Relaxed structures: SiO2

In SiO2, one Si atom in 8 was replaced by B, Ge or Bi. All runs used one cell of 24 atoms, in which the atoms and the lattice relaxed.

B substituting for Si in SiO2 (P41212), 1 in 8, spin-polarized, relaxed in PBEsol (GPAW) (doubtful):
{"group": "C2", "cell": {"a": 15.221, "b": 6.99, "c": 6.967, "beta": 116.96}, "sites": [["B", "2b", 0, 0.4462, 0.5], ["O", "4c", 0.0205, 0.3202, 0.3573], ["O", "4c", 0.0373, 0.811, 0.8631], ["O", "4c", 0.0855, 0.5617, 0.6308], ["O", "4c", 0.0912, 0.0813, 0.1663], ["O", "4c", 0.151, 0.4432, 0.226], ["O", "4c", 0.1585, 0.9084, 0.6987], ["O", "4c", 0.214, 0.2101, 0.5576], ["O", "4c", 0.2205, 0.6644, 0.0213], ["Si", "2a", 0, 0.9488, 0], ["Si", "4c", 0.119, 0.2635, 0.3302], ["Si", "4c", 0.1235, 0.7351, 0.8054], ["Si", "4c", 0.2497, 0.5537, 0.248]]}

Ge substituting for Si in SiO2 (P41212), 1 in 8, relaxed in PBEsol (GPAW) (doubtful):
{"group": "C2", "cell": {"a": 15.617, "b": 7.079, "c": 7.086, "beta": 116.83}, "sites": [["Ge", "2a", 0, 0.9465, 0], ["O", "4c", 0.0288, 0.3065, 0.3499], ["O", "4c", 0.0295, 0.8002, 0.8381], ["O", "4c", 0.0941, 0.5691, 0.6453], ["O", "4c", 0.1021, 0.0802, 0.1583], ["O", "4c", 0.1565, 0.4375, 0.2285], ["O", "4c", 0.1602, 0.9211, 0.7166], ["O", "4c", 0.2153, 0.2006, 0.55], ["O", "4c", 0.2165, 0.6832, 0.0352], ["Si", "2b", 0, 0.4417, 0.5], ["Si", "4c", 0.1252, 0.2559, 0.3246], ["Si", "4c", 0.1257, 0.7445, 0.8135], ["Si", "4c", 0.2496, 0.5569, 0.2492]]}

Bi substituting for Si in SiO2 (P41212), 1 in 8, spin-polarized, relaxed in PBEsol (GPAW) (doubtful):
{"group": "C2", "cell": {"a": 16.142, "b": 7.069, "c": 7.28, "beta": 114.45}, "sites": [["Bi", "2a", 0, 0.0009, 0], ["O", "4c", 0.0332, 0.3084, 0.3586], ["O", "4c", 0.0391, 0.7996, 0.8505], ["O", "4c", 0.0889, 0.5679, 0.6382], ["O", "4c", 0.13, 0.0799, 0.2322], ["O", "4c", 0.167, 0.4539, 0.2828], ["O", "4c", 0.1703, 0.902, 0.7312], ["O", "4c", 0.2081, 0.6389, 0.013], ["O", "4c", 0.2089, 0.2272, 0.6022], ["Si", "2b", 0, 0.4435, 0.5], ["Si", "4c", 0.1273, 0.7304, 0.8138], ["Si", "4c", 0.1362, 0.2674, 0.3709], ["Si", "4c", 0.2486, 0.5521, 0.2401]]}
